Relaxed structures: ZrRu2

One point defect at a time was put into ZrRu2: Zr vacancy; Ru vacancy (site 2 of 2). The perfect cell has 36 atoms. Its lattice was held, and the atoms relaxed.

A neutral Zr vacancy in ZrRu2 (P63/mmc), 36-atom cell, relaxed in PBEsol (Quantum ESPRESSO):
{"group": "P31m", "cell": {"a": 8.859, "c": 8.483}, "sites": [["Ru", "3c", 0, 0.1619, 0.2534], ["Ru", "3c", 0, 0.3339, 0.4996], ["Ru", "3c", 0, 0.347, 0.9988], ["Ru", "3c", 0, 0.5043, 0.7469], ["Ru", "6d", 0.1624, 0.8279, 0.7511], ["Ru", "6d", 0.1701, 0.507, 0.2496], ["Zr", "1a", 0, 0, 0.599], ["Zr", "2b", "1/3", "2/3", 0.5668], ["Zr", "2b", "1/3", "2/3", 0.936], ["Zr", "3c", 0, 0.6707, 0.4303], ["Zr", "3c", 0, 0.6944, 0.057]]}

A neutral Ru vacancy (site 2 of 2) in ZrRu2 (P63/mmc), 36-atom cell, relaxed in PBEsol (Quantum ESPRESSO):
{"group": "P-31m", "cell": {"a": 8.859, "c": 8.483}, "sites": [["Ru", "1b", 0, 0, 0.5], ["Ru", "2c", "1/3", "2/3", 0], ["Ru", "2d", "1/3", "2/3", 0.5], ["Ru", "6k", 0, 0.1681, 0.7532], ["Ru", "12l", 0.1619, 0.4946, 0.7508], ["Zr", "6k", 0, 0.3332, 0.436], ["Zr", "6k", 0, 0.3333, 0.0699]]}
